Relaxed structures: GdNbO4

In GdNbO4, one Nb atom in 4 was replaced by Cd, In or Bi. All runs used one cell of 24 atoms, in which the atoms and the lattice relaxed.

GdNbO4 (C2/c), spin-polarized, relaxed in r2SCANh:
{"group": "C2/c", "cell": {"a": 7.122, "b": 11.097, "c": 5.11, "beta": 131.37}, "sites": [["Gd", "4e", 0, 0.129, 0.75], ["Nb", "4e", 0, 0.394, 0.25], ["O", "8f", 0.1559, 0.2915, 0.1606], ["O", "8f", 0.2433, 0.4675, 0.6979]]}

Cd substituting for Nb in GdNbO4 (C2/c), 1 in 4, spin-polarized, relaxed in PBEsol:
24
Lattice="0.0845 -5.5534 3.7783 0.0845 5.5534 3.7783 -7.2335 0 0.1653" pbc="T T T"
O -2.45 -0.436 0.733
Cd -4.5 1.268 1.048
O -6.55 -0.436 1.363
O -1.286 3.253 2.521
O -4.696 -2.483 2.672
Gd -2.586 -1.386 2.901
O -4.38 0.112 2.897
Nb -6.065 -1.256 2.978
O -1.138 0.452 3.055
O -0.396 -2.301 3.188
O -4.219 3.071 3.202
O -6.581 2.365 4.527
O -2.721 -2.979 4.566
O -6.165 -0.29 4.644
Gd -0.799 -4.136 4.744
Nb -0.799 1.255 4.744
Gd -4.415 1.353 4.826
O -2.665 -0.29 5.008
O -6.109 -2.979 5.086
O -2.249 2.365 5.125
O -0.459 0.452 6.432
Nb -2.765 -1.256 6.674
Gd -6.244 -1.386 6.751
O -4.451 0.112 6.755

In substituting for Nb in GdNbO4 (C2/c), 1 in 4, spin-polarized, relaxed in PBEsol:
24
Lattice="0.1317 -5.499 3.8274 0.1317 5.499 3.8274 -7.1772 0 0.0763" pbc="T T T"
O -2.474 -0.371 0.756
In -4.453 1.174 1.005
O -6.431 -0.371 1.253
O -4.72 -2.393 2.625
O -1.194 3.207 2.574
O -4.312 0.21 2.842
Gd -2.571 -1.39 2.892
Nb -6.1 -1.186 2.933
Gd -6.203 4.109 2.944
O -0.983 0.393 3.072
O -0.403 -2.292 3.187
O -4.054 3.106 3.212
O -2.731 -3.04 4.485
O -6.467 2.316 4.508
O -6.056 -0.331 4.667
Gd -0.732 -4.051 4.794
Nb -0.732 1.192 4.794
Gd -4.321 1.355 4.832
O -2.586 -0.331 4.997
O -5.912 -3.04 5.179
O -2.175 2.316 5.156
O -0.482 0.393 6.515
Nb -2.543 -1.186 6.731
O -4.331 0.21 6.821

In substituting for Nb in GdNbO4 (C2/c), 1 in 4, spin-polarized, relaxed in HSE06:
24
Lattice="0.158 -5.5821 3.8813 0.158 5.5821 3.8813 -7.176 0 0.028" pbc="T T T"
O -2.496 -0.35 0.752
In -4.446 0.985 0.988
O -6.395 -0.35 1.224
O -1.222 3.283 2.531
O -4.743 -2.353 2.64
Gd -2.541 -1.365 2.885
O -4.296 0.256 2.881
Nb -6.1 -1.154 2.959
Gd -6.192 4.217 2.972
O -0.932 0.414 3.107
O -3.99 3.229 3.217
O -0.335 -2.299 3.298
O -2.775 -3.157 4.451
O -6.467 2.311 4.495
O -6.024 -0.384 4.711
Gd -0.7 -4.149 4.855
Nb -0.7 1.18 4.855
Gd -4.288 1.402 4.869
O -2.551 -0.384 5.027
O -2.108 2.311 5.243
O -5.8 -3.157 5.287
O -0.467 0.414 6.603
Nb -2.475 -1.154 6.78
O -4.279 0.256 6.858

In substituting for Nb in GdNbO4 (C2/c), 1 in 4, spin-polarized, relaxed in r2SCANh:
24
Lattice="0.1544 -5.5598 3.8777 0.1544 5.5598 3.8777 -7.1695 0 0.0345" pbc="T T T"
O -2.5 -0.347 0.758
In -4.442 1 0.991
O -6.385 -0.347 1.224
O -1.215 3.256 2.535
O -4.736 -2.36 2.647
Gd -2.544 -1.367 2.887
O -4.298 0.254 2.881
Nb -6.097 -1.154 2.959
Gd -6.187 4.193 2.973
O -0.926 0.406 3.103
O -3.995 3.2 3.213
O -0.345 -2.304 3.29
O -2.773 -3.131 4.464
O -6.459 2.317 4.503
O -6.026 -0.379 4.715
Gd -0.703 -4.129 4.851
Nb -0.703 1.18 4.851
Gd -4.288 1.398 4.869
O -2.55 -0.379 5.022
O -2.117 2.317 5.235
O -5.803 -3.131 5.273
O -0.481 0.406 6.6
Nb -2.479 -1.154 6.779
O -4.277 0.254 6.857

Bi substituting for Nb in GdNbO4 (C2/c), 1 in 4, spin-polarized, relaxed in PBEsol:
24
Lattice="0.1696 -5.5324 3.8503 0.1696 5.5324 3.8503 -7.1424 0 0.0037" pbc="T T T"
O -2.547 -0.36 0.743
Bi -4.422 1.151 0.965
O -6.297 -0.36 1.187
O -4.689 -2.331 2.581
O -1.12 3.208 2.568
O -4.218 0.308 2.815
Gd -2.532 -1.44 2.884
Nb -6.117 -1.194 2.936
Gd -6.142 4.093 2.896
O -0.889 0.349 3.078
O -0.412 -2.325 3.208
O -3.985 3.201 3.199
O -2.713 -3.112 4.479
O -6.404 2.316 4.486
O -5.939 -0.344 4.637
Gd -0.681 -4.106 4.813
Nb -0.681 1.162 4.813
Gd -4.252 1.461 4.815
O -2.565 -0.344 4.993
O -2.1 2.316 5.144
O -5.791 -3.112 5.151
O -0.473 0.349 6.549
Nb -2.387 -1.194 6.694
O -4.286 0.308 6.816

Bi substituting for Nb in GdNbO4 (C2/c), 1 in 4, spin-polarized, relaxed in HSE06:
24
Lattice="0.167 -5.5845 3.8457 0.167 5.5845 3.8457 -7.2082 0 0.0115" pbc="T T T"
O -2.545 -0.376 0.723
Bi -4.463 1.187 0.969
O -6.382 -0.376 1.214
O -4.742 -2.334 2.579
O -1.146 3.265 2.56
O -4.227 0.334 2.767
Gd -2.555 -1.447 2.887
Nb -6.173 -1.22 2.927
Gd -6.205 4.138 2.896
O -0.932 0.371 3.105
O -0.405 -2.32 3.211
O -4.018 3.25 3.204
O -2.755 -3.183 4.456
O -6.474 2.317 4.484
O -5.96 -0.366 4.605
Gd -0.692 -4.152 4.809
Nb -0.692 1.196 4.809
Gd -4.296 1.463 4.814
O -2.633 -0.366 5.024
O -2.119 2.317 5.145
O -5.837 -3.183 5.173
O -0.452 0.371 6.512
Nb -2.42 -1.22 6.701
O -4.365 0.334 6.862

Bi substituting for Nb in GdNbO4 (C2/c), 1 in 4, spin-polarized, relaxed in r2SCANh:
24
Lattice="0.1644 -5.5673 3.8423 0.1644 5.5673 3.8423 -7.2095 0 0.0163" pbc="T T T"
O -2.55 -0.371 0.726
Bi -4.465 1.185 0.971
O -6.38 -0.371 1.215
O -4.738 -2.339 2.585
O -1.141 3.241 2.564
O -4.234 0.328 2.774
Gd -2.558 -1.441 2.884
Nb -6.176 -1.224 2.932
Gd -6.207 4.127 2.9
O -0.93 0.367 3.099
O -0.415 -2.326 3.204
O -4.028 3.229 3.199
O -2.756 -3.159 4.466
O -6.472 2.323 4.49
O -5.97 -0.36 4.61
Gd -0.696 -4.14 4.805
Nb -0.696 1.199 4.805
Gd -4.3 1.458 4.813
O -2.631 -0.36 5.017
O -2.129 2.323 5.136
O -5.845 -3.159 5.16
O -0.461 0.367 6.511
Nb -2.425 -1.224 6.694
O -4.367 0.328 6.852
